Computed properties of BiSbSe2I2 (Pmn21)

The starting structure is that of SbSeI (Pnma), with half of the Sb replaced by Bi in one ordered arrangement.

The geometry is from PBE+D3(BJ) (VASP, 450 eV cutoff) under symmetry constraints. Single-point runs followed with the hybrid HSE06@PBE (GPAW). Values from the machine-learned potential PET-OMat-S+D3(BJ) follow a separate relaxation.

Computing times, on virtual CPUs of a shared server
Method | k-points | One run
PBE+D3(BJ) (VASP) | 7×3×3 | not given
r2SCAN+D4 (VASP) | 7×3×3 | not given
HSE06@PBE (GPAW) | 4×2×2 | 3.7 min on 6 CPUs
PET-OMat-S+D3(BJ) | n/a | under 1 s on 1 CPU
One run is the wall time to compute the 12-atom cell from scratch, at fixed geometry with those k-points, plus any analysis of its bands, orbitals and charges, which differs between methods.

Spin-orbit coupling is left out of the properties listed below, though the crystal holds Bi and I. The formation energy's elemental references include the I2 molecule. In PBE+D3(BJ), the conduction edge lies off the points of symmetry and was only roughly located, which at times puts the electron mass 10% or more off.

Orthorhombic, Pmn21 (No. 31), with a = 4.152 Å, b = 8.634 Å, c = 10.486 Å
Se 2a (0, 0.077, 0.0546), 2a (0, 0.584, 0.4513)
Sb 2a (0, 0.371, 0.1242)
I 2a (0, 0.266, 0.6734), 2a (0, 0.765, 0.8295)
Bi 2a (0, 0.889, 0.3669)

Property | Method and value
Band gap (eV) | PBE+D3(BJ) gives 1.35, HSE06@PBE gives 1.99
Formation energy (eV/atom) | PBE+D3(BJ) gives −0.529, PET-OMat-S+D3(BJ) gives −0.526
Volume per atom (Å³) | PBE+D3(BJ) gives 31.33, PET-OMat-S+D3(BJ) gives 31.27
Bulk modulus (GPa) | PET-OMat-S+D3(BJ) gives 21
Harmonic-mean electron mass (m_e) | PBE+D3(BJ) gives 0.264
Harmonic-mean hole mass (m_e) | PBE+D3(BJ) gives 0.70

In PBE+D3(BJ) the gap is nearly direct; the valence edge is mainly I p and Se p; the conduction edge is mainly Sb p and Bi p.

At 0 K, PET-OMat-S+D3(BJ) finds no imaginary vibration in a supercell of 24 atoms.